Relaxed structures: Cs6ZnSnS6

Biaxial strain was applied to Cs6ZnSnS6 in the (100) plane. Positive strain is tensile. Indices refer to the conventional cell of the ordered crystal (Cm). The atoms and the rest of the lattice relaxed, so that the only stress is the imposed one.

Cs6ZnSnS6 (Cm), -2.4% biaxial strain in the (100) plane, relaxed in PBEsol (VASP):
{"group": "Cm", "cell": {"a": 9.307, "b": 13.352, "c": 7.98, "beta": 103.5}, "sites": [["Cs", "2a", 0.1246, 0, 0.3543], ["Cs", "2a", 0.3998, 0.5, 0.6658], ["Cs", "4b", 0.4925, 0.2533, 0.9915], ["Cs", "4b", 0.4999, 0.1763, 0.5093], ["S", "2a", 0.0992, 0.5, 0.8346], ["S", "2a", 0.4037, 0, 0.1601], ["S", "4b", 0.2108, 0.1435, 0.7223], ["S", "4b", 0.2911, 0.3566, 0.2777], ["Sn", "2a", 0.1604, 0.5, 0.1452], ["Zn", "2a", 0.3239, 0, 0.8383]]}

Cs6ZnSnS6 (Cm), -1.2% biaxial strain in the (100) plane, relaxed in PBEsol (VASP):
{"group": "Cm", "cell": {"a": 9.23, "b": 13.516, "c": 8.078, "beta": 103.89}, "sites": [["Cs", "2a", 0.1252, 0, 0.3573], ["Cs", "2a", 0.3988, 0.5, 0.6637], ["Cs", "4b", 0.0002, 0.3231, 0.5099], ["Cs", "4b", 0.4928, 0.253, 0.9914], ["S", "2a", 0.1003, 0.5, 0.8373], ["S", "2a", 0.4013, 0, 0.1581], ["S", "4b", 0.2103, 0.1424, 0.7222], ["S", "4b", 0.2918, 0.3579, 0.277], ["Sn", "2a", 0.1602, 0.5, 0.1451], ["Zn", "2a", 0.324, 0, 0.8375]]}

Cs6ZnSnS6 (Cm), +1.2% biaxial strain in the (100) plane, relaxed in PBEsol (VASP):
{"group": "Cm", "cell": {"a": 9.077, "b": 13.844, "c": 8.274, "beta": 104.55}, "sites": [["Cs", "2a", 0.1273, 0, 0.3631], ["Cs", "2a", 0.3963, 0.5, 0.6591], ["Cs", "4b", 0.0009, 0.3209, 0.5112], ["Cs", "4b", 0.4936, 0.2525, 0.9914], ["S", "2a", 0.1035, 0.5, 0.8427], ["S", "2a", 0.3959, 0, 0.1529], ["S", "4b", 0.2098, 0.1404, 0.7222], ["S", "4b", 0.2927, 0.3604, 0.2758], ["Sn", "2a", 0.1596, 0.5, 0.1446], ["Zn", "2a", 0.3236, 0, 0.8364]]}

Cs6ZnSnS6 (Cm), +2.4% biaxial strain in the (100) plane, relaxed in PBEsol (VASP):
{"group": "Cm", "cell": {"a": 9.0, "b": 14.008, "c": 8.372, "beta": 104.81}, "sites": [["Cs", "2a", 0.1287, 0, 0.366], ["Cs", "2a", 0.3951, 0.5, 0.6568], ["Cs", "4b", 0.0013, 0.3191, 0.5121], ["Cs", "4b", 0.4936, 0.2522, 0.9915], ["S", "2a", 0.1059, 0.5, 0.8457], ["S", "2a", 0.3925, 0, 0.1493], ["S", "4b", 0.2099, 0.1393, 0.722], ["S", "4b", 0.2926, 0.3616, 0.2755], ["Sn", "2a", 0.1592, 0.5, 0.1443], ["Zn", "2a", 0.3239, 0, 0.8357]]}

Cs6ZnSnS6 (Cm), +2.4% biaxial strain in the (100) plane, other dimensions held, relaxed in PBEsol (VASP):
{"group": "Cm", "cell": {"a": 9.167, "b": 14.008, "c": 8.372, "beta": 104.55}, "sites": [["Cs", "2a", 0.1277, 0, 0.3637], ["Cs", "2a", 0.3976, 0.5, 0.6595], ["Cs", "4b", 0.0015, 0.3187, 0.5126], ["Cs", "4b", 0.4918, 0.2491, 0.9918], ["S", "2a", 0.1034, 0.5, 0.8446], ["S", "2a", 0.397, 0, 0.1511], ["S", "4b", 0.2108, 0.1389, 0.7221], ["S", "4b", 0.2913, 0.3619, 0.2743], ["Sn", "2a", 0.159, 0.5, 0.1439], ["Zn", "2a", 0.3244, 0, 0.8356]]}
